Computed properties of Hf3Rh2PdGaAl2 (Amm2)

The starting structure is a calculated one from the Open Quantum Materials Database.

How was it computed?
The geometry is from r2SCAN (our DFT code, 500 eV cutoff) under symmetry constraints. Single-point runs followed with the hybrid HSE06 (our DFT code). Values from PBEsol (our DFT code) and the machine-learned potential PET-MAD-S 1.6 follow a separate relaxation.

Computing times, on virtual CPUs of a shared AMD EPYC server
Method | k-points | One run
r2SCAN (our DFT code) | 10×5×5 | 92 s on 1 CPU
r2SCAN (VASP) | 10×5×5 | not given
PBEsol (our DFT code) | 10×5×5 | 65 s on 1 CPU
TASK (VASP) | 10×5×5 | not given
r2SCAN+D3(BJ)-ATM+SOC (our DFT code) | 10×5×5 | 2.7 min on 2 CPUs
HSE06 (our DFT code) | 10×5×5 | 2.2 min on 8 CPUs
PET-MAD-S 1.6 | n/a | under 1 s on 1 CPU
One run is the wall time to compute the 9-atom cell from scratch, at fixed geometry with those k-points, plus any analysis of its bands, orbitals and charges, which differs between methods.

HSE06 tends to make a metal's bands too wide and its moments too large, so a GGA is often nearer to measurement. The density of states is a broadened average over interpolated bands, and can be 20% or more from the value at the Fermi level itself.

What does the calculation predict?
Property | Method and value
Formation energy (eV/atom) | r2SCAN gives −0.875, PBEsol gives −0.830, PET-MAD-S 1.6 gives −0.868
Volume per atom (Å³) | r2SCAN gives 16.86, PBEsol gives 16.61, PET-MAD-S 1.6 gives 16.80
Bulk modulus (GPa) | PBEsol gives 164, PET-MAD-S 1.6 gives 153
Density of states at E_F (states/eV per atom) | r2SCAN gives 0.43, HSE06 gives 0.35, PBEsol gives 0.48
Highest phonon at Γ (cm⁻¹) | PBEsol gives 328, PET-MAD-S 1.6 gives 335

It has no band gap in r2SCAN. It has none in HSE06 either.

What is known of its stability?
At 0 K, PET-MAD-S 1.6 finds no imaginary vibration in a supercell of 36 atoms.

Where are the atoms?
The crystal is orthorhombic (Amm2). Its primitive cell in POSCAR format:
Hf3Rh2PdGaAl2
1.0
-3.3319 0 0
0 6.2471 -3.6455
0 -6.2471 -3.6455
Al Ga Rh Pd Hf
2 1 2 1 3
Direct
0.5 0.4047 0.1414
0.5 0.1414 0.4047
0.5 0.679 0.679
0.5 0.0795 0.7422
0.5 0.7422 0.0795
0 0.4086 0.4086
0 0.0025 0.0025
0 0.8095 0.4089
0 0.4089 0.8095